Relaxed structures: TiMo2TaS8

In TiMo2TaS8, every S atom was replaced by O, Se or Te. Each began in the structure of TiMo2TaS8, and the atoms and the lattice relaxed within its symmetry.

TiMo2TaS8 (Pmm2), relaxed in rVV10:
{"group": "Pmm2", "cell": {"a": 3.282, "b": 12.237, "c": 5.735}, "sites": [["Mo", "1b", 0, 0.5, 0.665], ["Mo", "1c", 0.5, 0, 0.8352], ["S", "2g", 0, 0.1272, 0.6705], ["S", "2g", 0, 0.3737, 0.3335], ["S", "2h", 0.5, 0.129, 0.1637], ["S", "2h", 0.5, 0.3745, 0.8296], ["Ta", "1a", 0, 0, 0.3315], ["Ti", "1d", 0.5, 0.5, 0.1737]]}

TiMo2TaO8 (Pmm2), relaxed in rVV10:
{"group": "Pmm2", "cell": {"a": 2.899, "b": 9.676, "c": 5.071}, "sites": [["Mo", "1b", 0, 0.5, 0.6568], ["Mo", "1c", 0.5, 0, 0.8354], ["O", "2g", 0, 0.1243, 0.6683], ["O", "2g", 0, 0.3802, 0.3333], ["O", "2h", 0.5, 0.1247, 0.1674], ["O", "2h", 0.5, 0.3792, 0.8324], ["Ta", "1a", 0, 0, 0.3325], ["Ti", "1d", 0.5, 0.5, 0.1726]]}

TiMo2TaTe8 (Pmm2), relaxed in r2SCAN+rVV10:
{"group": "Pmm2", "cell": {"a": 3.618, "b": 13.839, "c": 6.315}, "sites": [["Mo", "1b", 0, 0.5, 0.6703], ["Mo", "1c", 0.5, 0, 0.8455], ["Ta", "1a", 0, 0, 0.3228], ["Te", "2g", 0, 0.1259, 0.6699], ["Te", "2g", 0, 0.3716, 0.3347], ["Te", "2h", 0.5, 0.1332, 0.1648], ["Te", "2h", 0.5, 0.3718, 0.8281], ["Ti", "1d", 0.5, 0.5, 0.1663]]}

TiMo2TaTe8 (Pmm2), relaxed in rVV10:
{"group": "Pmm2", "cell": {"a": 3.669, "b": 13.929, "c": 6.405}, "sites": [["Mo", "1b", 0, 0.5, 0.6701], ["Mo", "1c", 0.5, 0, 0.8444], ["Ta", "1a", 0, 0, 0.3246], ["Te", "2g", 0, 0.1276, 0.6702], ["Te", "2g", 0, 0.3706, 0.3338], ["Te", "2h", 0.5, 0.1343, 0.1651], ["Te", "2h", 0.5, 0.3705, 0.8286], ["Ti", "1d", 0.5, 0.5, 0.1655]]}

TiMo2TaSe8 (Pmm2), held on the lattice of TiMo2TaS8, relaxed in r2SCAN+rVV10:
{"group": "Pmm2", "cell": {"a": 3.241, "b": 12.235, "c": 5.662}, "sites": [["Mo", "1b", 0, 0.5, 0.6596], ["Mo", "1c", 0.5, 0, 0.8337], ["Se", "2g", 0, 0.1367, 0.6697], ["Se", "2g", 0, 0.3626, 0.3313], ["Se", "2h", 0.5, 0.1382, 0.163], ["Se", "2h", 0.5, 0.3673, 0.8326], ["Ta", "1a", 0, 0, 0.3321], ["Ti", "1d", 0.5, 0.5, 0.1815]]}

TiMo2TaSe8 (Pmm2), held on the lattice of TiMo2TaS8, relaxed in rVV10:
{"group": "Pmm2", "cell": {"a": 3.281, "b": 12.237, "c": 5.736}, "sites": [["Mo", "1b", 0, 0.5, 0.6613], ["Mo", "1c", 0.5, 0, 0.8333], ["Se", "2g", 0, 0.1391, 0.6698], ["Se", "2g", 0, 0.3613, 0.3311], ["Se", "2h", 0.5, 0.1403, 0.1629], ["Se", "2h", 0.5, 0.3651, 0.833], ["Ta", "1a", 0, 0, 0.333], ["Ti", "1d", 0.5, 0.5, 0.1788]]}
